Computed properties of BaCuAl6 (P4/mmm)

BaCuAl6 was modelled from BaAuAl6 (P4/mmm) by replacing Au by Cu.

Our DFT code relaxed the cell in r2SCAN, with our DFT code's soft PAW datasets, plane waves to 500 eV, Gaussian smearing of 0.1 eV. A copy was also relaxed with PBEsol (our DFT code).

Computing times, on virtual CPUs of a shared AMD EPYC server
Method | k-points | One run
r2SCAN (our DFT code) | 8×8×4 | 28 s on 1 CPU
PBEsol (our DFT code) | 8×8×4 | 20 s on 1 CPU
rSCAN (GPAW) | 8×8×4 | not given
HSE06 (our DFT code) | 7×7×3 | 44 s on 2 CPUs
One run is the wall time to compute the 8-atom cell from scratch, at fixed geometry with those k-points, plus any analysis of its bands, orbitals and charges, which differs between methods.

The resistivity is only the part that phonons cause in a perfect, ordered crystal, by the Boltzmann equation with harmonic phonons and no thermal expansion. In tests, half of 74 compounds measured 1.1 to 2 times r2SCAN's value, or 1.2 to 2.1 times PBEsol's, in part from their defects. A quarter measured more, carbides often several times as much, and a few about a third less than was computed. The mean over directions is the inverse of the mean conductivity, and is near a polycrystal's value.

The crystal is tetragonal (P4/mmm). Its primitive cell in JSON:
{"lattice_angstrom": [[4.4104, 0.0, 0.0], [0.0, 4.4104, 0.0], [0.0, 0.0, 8.3729]], "species": ["Al", "Al", "Al", "Al", "Al", "Al", "Ba", "Cu"], "fractional": [[0.5, 0.5, 0.1583], [0.5, 0.5, 0.8417], [0.0, 0.5, 0.3396], [0.0, 0.5, 0.6604], [0.5, 0.0, 0.3396], [0.5, 0.0, 0.6604], [0.0, 0.0, 0.0], [0.0, 0.0, 0.5]]}

At 0 K, r2SCAN finds no imaginary vibration in a supercell of 144 atoms.

Formation energy (eV/atom): r2SCAN gives −0.226, PBEsol gives −0.206
Volume per atom (Å³): r2SCAN gives 20.36, PBEsol gives 19.92
Resistivity from phonons at 300 K (mean over directions), in μΩ cm: r2SCAN gives 17.6, PBEsol gives 15.5
Bulk modulus (GPa): PBEsol gives 68

It has no band gap in r2SCAN, and the states at the Fermi level are mainly Al p. It has none in HSE06 either.